Crystal record: CaRu2Zn2B (P4/mmm)

The starting structure is a calculated one from the Alexandria database (agm004748793).

r2SCAN: meta-GGA DFT (our DFT code), gave the structure
HSE06: hybrid DFT (our DFT code), relaxed for itself

Computing times, on virtual CPUs of a shared AMD EPYC server
Method | k-points | One run
r2SCAN (our DFT code) | 9×9×7 | 43 s on 1 CPU
TPSS (VASP) | 9×9×7 | not given
OFR2 (VASP) | 9×9×7 | not given
HSE06 (our DFT code) | 7×7×6 | 40 s on 4 CPUs
HISS (our DFT code) | 7×7×6 | 41 s on 4 CPUs
PBEsol+DMFT (w2dynamics) | 10×10×8 | not given
One run is the wall time to compute the 6-atom cell from scratch, at fixed geometry with those k-points, plus any analysis of its bands, orbitals and charges, which differs between methods. DMFT's k-points and times are for primitive cells, which can have fewer atoms, and one run covers its bands and all the iterations of its loop.

The plasma energy is the unscreened one, from the bands' slopes on the Fermi surface, which was sampled on a fine grid of its own, and not on the k-mesh. It is not the plasmon's energy, which is shifted by transitions between bands. Among metals that have been measured, Drude fits to optical data mostly come within 10% of such values for simple and noble metals. They are up to about 40% lower for transition metals and their compounds, and lower still for strongly correlated ones. The mean over directions is a root mean square. The resistivity is only the part that phonons cause in a perfect, ordered crystal, by the Boltzmann equation with harmonic phonons and no thermal expansion. In tests, half of 74 compounds measured 1.1 to 2 times r2SCAN's value, or 1.2 to 2.1 times PBEsol's, in part from their defects. A quarter measured more, carbides often several times as much, and a few about a third less than was computed. The mean over directions is the inverse of the mean conductivity, and is near a polycrystal's value. HSE06 tends to make a metal's bands too wide and its moments too large, so a GGA is often nearer to measurement.

Property | r2SCAN | HSE06
Formation energy (eV/atom) | −0.272 | −0.274
Volume per atom (Å³) | 15.77 | 15.88
Resistivity from phonons at 300 K (mean over directions), in μΩ cm | 52.8 | n/a
Drude plasma energy (mean over directions), in eV | 3.17 | n/a

It has no band gap in r2SCAN, and the states at the Fermi level are mainly Ru d. It has none in HSE06 or HISS either. Dynamical mean-field theory (PBEsol+DMFT in w2dynamics; U = 4.7 eV and J = 0.62 eV on Ru d) describes the paramagnet at 600 K. Such results depend on U and J. The paramagnet is a Fermi liquid. It has a mass enhancement of 1.2 and no large unscreened d moment.

At 0 K, r2SCAN finds no imaginary vibration in a supercell of 108 atoms.

The crystal is tetragonal (P4/mmm). Its primitive cell in POSCAR format:
CaRu2Zn2B
1.0
4.1886 0 0
0 4.1886 0
0 0 5.3933
B Ca Zn Ru
1 1 2 2
Direct
0 0 0.5
0 0 0
0.5 0.5 0.2337
0.5 0.5 0.7663
0 0.5 0.5
0.5 0 0.5